Relaxed structures: AlCu

A uniaxial stress strained AlCu along [100]. Positive strain is tensile. The atoms and the rest of the lattice relaxed, so that the only stress is the imposed one.

AlCu (C2/m), relaxed in PBEsol (GPAW):
{"group": "C2/m", "cell": {"a": 11.975, "b": 4.072, "c": 6.855, "beta": 124.84}, "sites": [["Al", "2d", 0, 0.5, 0.5], ["Al", "4i", 0.1219, 0.5, 0.2385], ["Al", "4i", 0.1554, 0, 0.8507], ["Cu", "2a", 0, 0, 0], ["Cu", "4i", 0.1096, 0, 0.4465], ["Cu", "4i", 0.242, 0.5, 0.7233]]}

AlCu (C2/m), -0.8% uniaxial strain along [100], relaxed in PBEsol (GPAW):
{"group": "C2/m", "cell": {"a": 11.877, "b": 4.076, "c": 6.845, "beta": 124.49}, "sites": [["Al", "2d", 0, 0.5, 0.5], ["Al", "4i", 0.1212, 0.5, 0.2379], ["Al", "4i", 0.1556, 0, 0.8508], ["Cu", "2a", 0, 0, 0], ["Cu", "4i", 0.1098, 0, 0.4471], ["Cu", "4i", 0.2424, 0.5, 0.7241]]}

AlCu (C2/m), +0.8% uniaxial strain along [100], relaxed in PBEsol (GPAW):
{"group": "C2/m", "cell": {"a": 11.97, "b": 4.068, "c": 6.864, "beta": 124.49}, "sites": [["Al", "2d", 0, 0.5, 0.5], ["Al", "4i", 0.1226, 0.5, 0.0062], ["Al", "4i", 0.1552, 0, 0.4598], ["Cu", "2a", 0, 0, 0], ["Cu", "4i", 0.1093, 0, 0.7726], ["Cu", "4i", 0.2418, 0.5, 0.761]]}

AlCu (C2/m), +1.6% uniaxial strain along [100], relaxed in PBEsol (GPAW):
{"group": "C2/m", "cell": {"a": 11.95, "b": 4.062, "c": 6.876, "beta": 124.04}, "sites": [["Al", "2d", 0, 0.5, 0.5], ["Al", "4i", 0.1234, 0.5, 0.007], ["Al", "4i", 0.155, 0, 0.4595], ["Cu", "2a", 0, 0, 0], ["Cu", "4i", 0.1089, 0, 0.7725], ["Cu", "4i", 0.2415, 0.5, 0.7611]]}

AlCu (C2/m), +1.6% uniaxial strain along [100], other dimensions held, relaxed in PBEsol (GPAW):
{"group": "C2/m", "cell": {"a": 12.011, "b": 4.071, "c": 6.889, "beta": 124.22}, "sites": [["Al", "2d", 0, 0.5, 0.5], ["Al", "4i", 0.1232, 0.5, 0.0068], ["Al", "4i", 0.155, 0, 0.4594], ["Cu", "2a", 0, 0, 0], ["Cu", "4i", 0.1091, 0, 0.7727], ["Cu", "4i", 0.2415, 0.5, 0.7607]]}
